Relaxed structures: Fe3PdNi4

In Fe3PdNi4, one Fe atom in 12 (site 3 of 3) was replaced by Co or Ru. All runs used one cell of 32 atoms, in which the atoms and the lattice relaxed.

Co substituting for Fe (site 3 of 3) in Fe3PdNi4 (Pmma), 1 in 12, spin-polarized, relaxed in r2SCAN:
{"group": "Amm2", "cell": {"a": 8.266, "b": 10.228, "c": 8.791}, "sites": [["Co", "2b", 0.5, 0, 0.9212], ["Fe", "2a", 0, 0, 0.0793], ["Fe", "2a", 0, 0, 0.5788], ["Fe", "2b", 0.5, 0, 0.4226], ["Fe", "4d", 0, 0.2492, 0.0829], ["Fe", "4e", 0.5, 0.2451, 0.9177], ["Fe", "8f", 0.2489, 0.2497, 0.2491], ["Ni", "4d", 0, 0.1251, 0.8365], ["Ni", "4d", 0, 0.1255, 0.3371], ["Ni", "4e", 0.5, 0.1252, 0.6634], ["Ni", "4e", 0.5, 0.1254, 0.1645], ["Ni", "8f", 0.2509, 0.1302, 0.4995], ["Ni", "8f", 0.2519, 0.1277, 0.9996], ["Pd", "4c", 0.2499, 0, 0.2511], ["Pd", "4c", 0.2504, 0, 0.7496]]}

Co substituting for Fe (site 3 of 3) in Fe3PdNi4 (Pmma), 1 in 12, spin-polarized, relaxed in PBEsol:
{"group": "Amm2", "cell": {"a": 8.179, "b": 10.115, "c": 8.729}, "sites": [["Co", "2b", 0.5, 0, 0.9231], ["Fe", "2a", 0, 0, 0.0773], ["Fe", "2a", 0, 0, 0.5776], ["Fe", "2b", 0.5, 0, 0.4222], ["Fe", "4d", 0, 0.2491, 0.0842], ["Fe", "4e", 0.5, 0.2477, 0.9155], ["Fe", "8f", 0.2497, 0.2498, 0.2498], ["Ni", "4d", 0, 0.1272, 0.8359], ["Ni", "4d", 0, 0.1273, 0.3365], ["Ni", "4e", 0.5, 0.1265, 0.6636], ["Ni", "4e", 0.5, 0.1273, 0.1634], ["Ni", "8f", 0.2503, 0.1298, 0.5001], ["Ni", "8f", 0.2509, 0.1281, 0.0001], ["Pd", "4c", 0.25, 0, 0.2508], ["Pd", "4c", 0.2504, 0, 0.7499]]}

Ru substituting for Fe (site 3 of 3) in Fe3PdNi4 (Pmma), 1 in 12, spin-polarized, relaxed in r2SCAN:
{"group": "Amm2", "cell": {"a": 8.305, "b": 10.277, "c": 8.802}, "sites": [["Fe", "2a", 0, 0, 0.0783], ["Fe", "2a", 0, 0, 0.5752], ["Fe", "2b", 0.5, 0, 0.4229], ["Fe", "4d", 0, 0.2492, 0.582], ["Fe", "4e", 0.5, 0.2497, 0.9199], ["Fe", "8f", 0.2502, 0.2499, 0.7499], ["Ni", "4d", 0, 0.1254, 0.3348], ["Ni", "4d", 0, 0.1259, 0.8359], ["Ni", "4e", 0.5, 0.1244, 0.6635], ["Ni", "4e", 0.5, 0.128, 0.1685], ["Ni", "8f", 0.2483, 0.129, 0.9997], ["Ni", "8f", 0.2498, 0.1298, 0.4992], ["Pd", "4c", 0.2457, 0, 0.7473], ["Pd", "4c", 0.2502, 0, 0.2505], ["Ru", "2b", 0.5, 0, 0.9238]]}

Ru substituting for Fe (site 3 of 3) in Fe3PdNi4 (Pmma), 1 in 12, spin-polarized, relaxed in PBEsol:
{"group": "Amm2", "cell": {"a": 8.21, "b": 10.152, "c": 8.746}, "sites": [["Fe", "2a", 0, 0, 0.077], ["Fe", "2a", 0, 0, 0.5741], ["Fe", "2b", 0.5, 0, 0.4229], ["Fe", "4d", 0, 0.2494, 0.5841], ["Fe", "4e", 0.5, 0.2498, 0.4172], ["Fe", "8f", 0.2496, 0.25, 0.2501], ["Ni", "4d", 0, 0.1272, 0.335], ["Ni", "4d", 0, 0.128, 0.8361], ["Ni", "4e", 0.5, 0.1257, 0.6635], ["Ni", "4e", 0.5, 0.1306, 0.1668], ["Ni", "8f", 0.2484, 0.1294, 0.0003], ["Ni", "8f", 0.2498, 0.1295, 0.4994], ["Pd", "4c", 0.2458, 0, 0.7477], ["Pd", "4c", 0.2505, 0, 0.2503], ["Ru", "2b", 0.5, 0, 0.925]]}
